Relaxed structures: Sn2GePb

Shear strain was applied to Sn2GePb between [010] and [001]. The strain is the decrease of the right angle between them, in hundredths of a radian. Indices refer to the conventional cell of the ordered crystal (Pmm2). On the tetragonal axes of the simpler crystal in which Pb and Sn aren't told apart, [001] is of the type <001> and [010] is of the type <100>. Only the atoms relaxed in the strained cells.

Sn2GePb (Pmm2), +1.2% shear strain between [010] and [001], relaxed in PBEsol (VASP):
{"group": "Pm", "cell": {"a": 4.559, "b": 4.508, "c": 6.462, "beta": 90.69}, "sites": [["Ge", "1a", 0.4998, 0, 0.7561], ["Pb", "1a", 0.997, 0, 0.5176], ["Sn", "1b", 0.0032, 0.5, 0.2414], ["Sn", "1b", 0.5001, 0.5, 0.9849]]}

Sn2GePb (Pmm2), +2.4% shear strain between [010] and [001], relaxed in PBEsol (VASP):
{"group": "Pm", "cell": {"a": 4.56, "b": 4.508, "c": 6.462, "beta": 91.38}, "sites": [["Ge", "1a", 0.4991, 0, 0.7561], ["Pb", "1a", 0.9934, 0, 0.5175], ["Sn", "1b", 0.0069, 0.5, 0.2416], ["Sn", "1b", 0.5006, 0.5, 0.9849]]}

Sn2GePb (Pmm2), +3.6% shear strain between [010] and [001], relaxed in PBEsol (VASP):
{"group": "Pm", "cell": {"a": 4.56, "b": 4.508, "c": 6.463, "beta": 92.06}, "sites": [["Ge", "1a", 0.4981, 0, 0.756], ["Pb", "1a", 0.9893, 0, 0.5172], ["Sn", "1b", 0.0111, 0.5, 0.2418], ["Sn", "1b", 0.5015, 0.5, 0.985]]}
